Relaxed structures: TiPdNi2Si4

Biaxial strain was applied to TiPdNi2Si4 in the (001) plane. Positive strain is tensile. Indices refer to the conventional cell of the ordered crystal (Pm). The atoms and the rest of the lattice relaxed, so that the only stress is the imposed one.

TiPdNi2Si4 (Pm), relaxed in LDA (VASP):
{"group": "Pm", "cell": {"a": 5.639, "b": 2.954, "c": 6.309, "beta": 91.01}, "sites": [["Ni", "1a", 0.5109, 0, 0.3071], ["Ni", "1b", 0.4981, 0.5, 0.6925], ["Pd", "1a", 0.9997, 0, 0.1883], ["Si", "1a", 0.202, 0, 0.5453], ["Si", "1a", 0.6587, 0, 0.9427], ["Si", "1b", 0.3294, 0.5, 0.0731], ["Si", "1b", 0.8045, 0.5, 0.4459], ["Ti", "1b", 0.9969, 0.5, 0.805]]}

TiPdNi2Si4 (Pm), -1% biaxial strain in the (001) plane, relaxed in LDA (VASP):
{"group": "Pm", "cell": {"a": 5.583, "b": 2.924, "c": 6.387, "beta": 91.05}, "sites": [["Ni", "1a", 0.5106, 0, 0.306], ["Ni", "1b", 0.4989, 0.5, 0.6927], ["Pd", "1a", 0.9978, 0, 0.1891], ["Si", "1a", 0.2014, 0, 0.5433], ["Si", "1a", 0.6587, 0, 0.9424], ["Si", "1b", 0.3282, 0.5, 0.0736], ["Si", "1b", 0.8056, 0.5, 0.4487], ["Ti", "1b", 0.9988, 0.5, 0.8043]]}

TiPdNi2Si4 (Pm), -2% biaxial strain in the (001) plane, relaxed in LDA (VASP):
{"group": "Pm", "cell": {"a": 5.526, "b": 2.895, "c": 6.468, "beta": 91.15}, "sites": [["Ni", "1a", 0.51, 0, 0.3051], ["Ni", "1b", 0.5002, 0.5, 0.6926], ["Pd", "1a", 0.9958, 0, 0.1901], ["Si", "1a", 0.2015, 0, 0.5416], ["Si", "1a", 0.6587, 0, 0.942], ["Si", "1b", 0.327, 0.5, 0.0741], ["Si", "1b", 0.8062, 0.5, 0.4511], ["Ti", "1b", 0.0007, 0.5, 0.8035]]}

TiPdNi2Si4 (Pm), -3% biaxial strain in the (001) plane, relaxed in LDA (VASP) (doubtful):
{"group": "Pm", "cell": {"a": 5.47, "b": 2.865, "c": 6.555, "beta": 91.29}, "sites": [["Ni", "1a", 0.5092, 0, 0.3043], ["Ni", "1b", 0.5017, 0.5, 0.6924], ["Pd", "1a", 0.9937, 0, 0.1911], ["Si", "1a", 0.2023, 0, 0.5401], ["Si", "1a", 0.6584, 0, 0.9415], ["Si", "1b", 0.3258, 0.5, 0.0747], ["Si", "1b", 0.8062, 0.5, 0.4534], ["Ti", "1b", 0.0028, 0.5, 0.8024]]}

TiPdNi2Si4 (Pm), -3% biaxial strain in the (001) plane, other dimensions held, relaxed in LDA (VASP):
{"group": "Pm", "cell": {"a": 5.47, "b": 2.865, "c": 6.309, "beta": 90.98}, "sites": [["Ni", "1a", 0.5115, 0, 0.308], ["Ni", "1b", 0.4966, 0.5, 0.6913], ["Pd", "1a", 0.9977, 0, 0.1884], ["Si", "1a", 0.1986, 0, 0.5416], ["Si", "1a", 0.6587, 0, 0.9413], ["Si", "1b", 0.3299, 0.5, 0.0723], ["Si", "1b", 0.8073, 0.5, 0.4518], ["Ti", "1b", 0.9997, 0.5, 0.8052]]}
